Crystal record: Sn4S3Te (C2/m)

Sn4S3Te was modelled from Pb4S3Te (C2/m; itself made from PbS by substitution) by replacing Pb by Sn.

We optimised the atoms and lattice with plane-wave r2SCAN in our DFT code, keeping the symmetry. For comparison we relaxed it with PBEsol (our DFT code) and the machine-learned potential PET-OMAD-S.

Computing times, on virtual CPUs of a shared AMD EPYC server
Method | k-points | One run
r2SCAN (our DFT code) | 6×6×3 | 54 s on 1 CPU
r2SCAN (VASP) | 6×6×3 | not given
PBEsol (our DFT code) | 6×6×3 | 31 s on 1 CPU
rSCAN (VASP) | 6×6×3 | not given
TASK (GPAW) | 6×6×3 | not given
HSE06 (VASP) | 3×3×2 | not given
HSE03 (VASP) | 3×3×2 | not given
PET-OMAD-S | n/a | under 1 s on 1 CPU
One run is the wall time to compute the 8-atom cell from scratch, at fixed geometry with those k-points, plus any analysis of its bands, orbitals and charges, which differs between methods.

A machine-learned potential finds that this structure, once disturbed, distorts and gains at least 11 meV per atom. The formation energy's elemental references include the S8 molecule.

The crystal is monoclinic (C2/m). Its primitive cell in JSON:
{"lattice_angstrom": [[7.0555, -2.1037, 0.1135], [7.0555, 2.1037, 0.1135], [-1.1662, 0.0, 7.0891]], "species": ["S", "S", "S", "Te", "Sn", "Sn", "Sn", "Sn"], "fractional": [[0.5, 0.5, 0.5], [0.2653, 0.2653, 0.7633], [0.7347, 0.7347, 0.2367], [0.0, 0.0, 0.0], [0.8779, 0.8779, 0.6114], [0.3598, 0.3598, 0.1314], [0.1221, 0.1221, 0.3886], [0.6402, 0.6402, 0.8686]]}

Formation energy (eV/atom): r2SCAN gives −0.349, PBEsol gives −0.402, PET-OMAD-S gives −0.397
Volume per atom (Å³): r2SCAN gives 26.37, PBEsol gives 25.32, PET-OMAD-S gives 25.36
Bulk modulus (GPa): PBEsol gives 56, PET-OMAD-S gives 53
Shear modulus (GPa): PBEsol gives 29, PET-OMAD-S gives 24

It has no band gap in r2SCAN. Local-orbital LDA in the program SIESTA disagrees on the formation energy, giving −0.556 eV/atom. TASK in the program GPAW disagrees on the band gap, giving 0.26 eV.

The polar vibrations of monochalcogenides of Ge, Sn or Pb are sensitive to the pseudopotential, the basis and, with a narrow gap or none, the k-mesh. Under one functional, two programs can differ on them by tens of cm⁻¹, and even on whether the cell is stable, so a difference between methods needn't come from the functional. At 0 K, PBEsol finds it unstable, with imaginary vibration at the zone centre (down to 39i cm⁻¹).